Crystal record: Li2AlPt3Pd6 (C2/m)

Li2AlPt3Pd6 was modelled from MgPtPd2 (P4/mmm) by replacing Mg by Li, then replacing 33.3% of the Li by Al in an ordered pattern.

Our DFT code relaxed the cell in r2SCAN, with our DFT code's soft PAW datasets, plane waves to 500 eV, Gaussian smearing of 0.1 eV. A copy was also relaxed with the hybrid HSE06 (our DFT code), PBEsol (our DFT code) and the machine-learned potential PET-OMAD-S.

Computing times, on virtual CPUs of a shared AMD EPYC server
Method | k-points | One run
r2SCAN (our DFT code) | 7×7×5 | 2.1 min on 1 CPU
r2SCAN (VASP) | 7×7×5 | not given
PBEsol (our DFT code) | 7×7×5 | 96 s on 1 CPU
r2SCAN+SOC (our DFT code) | 7×7×5 | 1.8 min on 4 CPUs
r2SCAN-L (VASP) | 7×7×5 | not given
HSE06 (our DFT code) | 7×7×5 | 81 s on 8 CPUs
HISS (our DFT code) | 7×7×5 | 89 s on 8 CPUs
PET-OMAD-S | n/a | under 1 s on 1 CPU
One run is the wall time to compute the 12-atom cell from scratch, at fixed geometry with those k-points, plus any analysis of its bands, orbitals and charges, which differs between methods.

HSE06 tends to make a metal's bands too wide and its moments too large, so a GGA is often nearer to measurement. The density of states is a broadened average over interpolated bands, and can be 20% or more from the value at the Fermi level itself.

The crystal is monoclinic, C2/m (No. 12), with a = 9.437 Å, b = 5.471 Å, c = 6.682 Å, β = 90.4°. Its sites are Al 2a (0, 0, 0); Li 4i (0.336, 0, 0.334); Pd 4e (1/4, 1/4, 0), 8j (0.087, 0.249, 0.333); Pt 4i (0.162, 0, 0.672), 2b (0, 1/2, 0).

Property | r2SCAN | HSE06 | PBEsol | PET-OMAD-S
Formation energy (eV/atom) | −0.432 | −0.501 | −0.407 | −0.422
Volume per atom (Å³) | 14.37 | 14.38 | 14.09 | 14.03
Bulk modulus (GPa) | 168 | n/a | 179 | 176
Density of states within 0.4 eV of E_F (states/eV per atom) | 0.73 | 0.57 | 0.76 | n/a
Shear modulus (GPa) | 54 | n/a | 61 | 68
Debye temperature from elasticity (K) | 290 | n/a | 306 | 322

It has no band gap in r2SCAN, and the states at the Fermi level are mainly Pd d and Pt d. It has none in HSE06 or HISS either.

At 0 K, PBEsol finds no imaginary vibration at the zone centre.